IrNiRu2Cu2 (C2/m)

IrNiRu2Cu2 was modelled from CoNi3Cu2 (P-3m1) by replacing Co by Ir, then replacing 66.7% of the Ni by Ru in an ordered pattern.

Structure relaxed by PBEsol in our DFT code. Relaxed separately: the hybrid HSE06 (our DFT code) and the machine-learned potential MACE-MPA-0.

Computing times, on virtual CPUs of a shared AMD EPYC server
Method | k-points | One run
PBEsol (our DFT code) | 8×8×6 | 2.3 min on 1 CPU
MVS (VASP) | 8×8×6 | not given
r2SCAN (VASP) | 8×8×6 | not given
HSE06 (our DFT code) | 8×8×6 | 87 s on 16 CPUs
MACE-MPA-0 | n/a | under 1 s on 1 CPU
One run is the wall time to compute the 12-atom cell from scratch, at fixed geometry with those k-points, plus any analysis of its bands, orbitals and charges, which differs between methods.

The properties listed below are for a state with no moment on Ni. HSE06 tends to make a metal's bands too wide and its moments too large, so a GGA is often nearer to measurement. The density of states is a broadened average over interpolated bands, and can be 20% or more from the value at the Fermi level itself.

Property | PBEsol | HSE06 | MACE-MPA-0
Formation energy (eV/atom) | 0.144 | 0.216 | 0.126
Volume per atom (Å³) | 12.51 | 12.65 | 13.05
Bulk modulus (GPa) | n/a | n/a | 220
Density of states within 0.4 eV of E_F (states/eV per atom) | 1.04 | 0.72 | n/a

It has no band gap in PBEsol. It has none in HSE06 either.

At 0 K, MACE-MPA-0 finds no imaginary vibration in a supercell of 48 atoms. In PBEsol it is unstable against its elements.

The crystal is monoclinic (C2/m). Its primitive cell in fractional coordinates:
a, b, c = 5.178, 5.236, 6.368 Å; α, β, γ = 89.52°, 90°, 119.63°
Ir 0.332 0.664 0.3333
Ir 0.668 0.336 0.6667
Ru 0.1634 0.8359 0.6617
Ru 0.8366 0.1641 0.3383
Ru 0.6725 0.8359 0.6617
Ru 0.3275 0.1641 0.3383
Ni 0.167 0.3341 0.6668
Ni 0.833 0.6659 0.3332
Cu 0 0 0
Cu 0.5 0 0
Cu 0 0.5 0
Cu 0.5 0.5 0